Crystal record: ZrTiSe2S4 (Pm)

This crystal was derived from ZrS3 (P21/m) by replacing 50% of the Zr by Ti in an ordered pattern, then replacing 33.3% of the S by Se in an ordered pattern.

r2SCAN+D3(BJ): meta-GGA DFT, gave the structure
HSE06+D3(BJ): hybrid DFT, relaxed for itself
rVV10: plane-wave DFT, relaxed for itself

Computing times, on virtual CPUs of a shared AMD EPYC server
Method | k-points | One run
r2SCAN+D3(BJ) | 7×10×4 | 2 min on 1 CPU
rVV10 | 7×10×4 | 99 s on 1 CPU
HSE06+D3(BJ) | 3×4×2 | 79 s on 1 CPU
PBEsol+DMFT (w2dynamics) | 10×8×4 | not given
One run is the wall time to compute the 8-atom cell from scratch, at fixed geometry with those k-points, plus any analysis of its bands, orbitals and charges, which differs between methods. Semilocal runs correct the energies, forces and stresses of HSE06+D3(BJ) for a coarse k-mesh, and a single run's time leaves them out. DMFT's k-points and times are for primitive cells, which can have fewer atoms, and one run covers its bands and all the iterations of its loop.

The formation energy's elemental references include the S8 molecule. HSE06+D3(BJ): In tests on layered crystals, this functional made a layer's own lattice about 1% too small, and put the layers about 3% too close. The HSE06+D3(BJ) k-mesh is coarse, which can put its gap about 0.05 eV off.

Band gap (eV): r2SCAN+D3(BJ) gives 0.61, HSE06+D3(BJ) gives 0.95, rVV10 gives 0.34
Formation energy (eV/atom): r2SCAN+D3(BJ) gives −1.262, HSE06+D3(BJ) gives −1.290, rVV10 gives −1.110
Volume per atom (Å³): r2SCAN+D3(BJ) gives 20.62, HSE06+D3(BJ) gives 19.42, rVV10 gives 21.34
Bulk modulus (GPa): rVV10 gives 42
Harmonic-mean electron mass (m_e): r2SCAN+D3(BJ) gives 0.975

In r2SCAN+D3(BJ) the gap is indirect; the valence edge is mainly Se p and S p; the conduction edge is mainly Ti d and Zr d. Dynamical mean-field theory (PBEsol+DMFT in w2dynamics; U = 3.7 eV and J = 0.57 eV on Ti d; a static U of 3 eV on S p and 3 eV on Se p) describes the paramagnet at 600 K. Such results depend on U and J, and a gap is typically 0.6 eV off. The paramagnet is an insulator, whose states are 11% Ti d just below the gap and 76% just above. It has a gap of about 0.5 eV and no large unscreened d moment.

At 0 K, r2SCAN+D3(BJ) finds no imaginary vibration at the zone centre. Its r2SCAN+D3(BJ) energy of mixing from ZrTiS6 and ZrTiSe6 in the Pm structure is +19 meV/atom.

The crystal is monoclinic (Pm). Its primitive cell in POSCAR format:
ZrTiSe2S4
1.0
0 -0.62 5.1091
3.5705 0 0
0 9.0428 -0.0164
S Se Ti Zr
4 2 1 1
Direct
0.0414 0.75 0.8187
0.9795 0.25 0.1791
0.3736 0.25 0.1765
0.2571 0.25 0.5398
0.6208 0.75 0.855
0.7321 0.75 0.4346
0.213 0.75 0.3399
0.7825 0.25 0.6564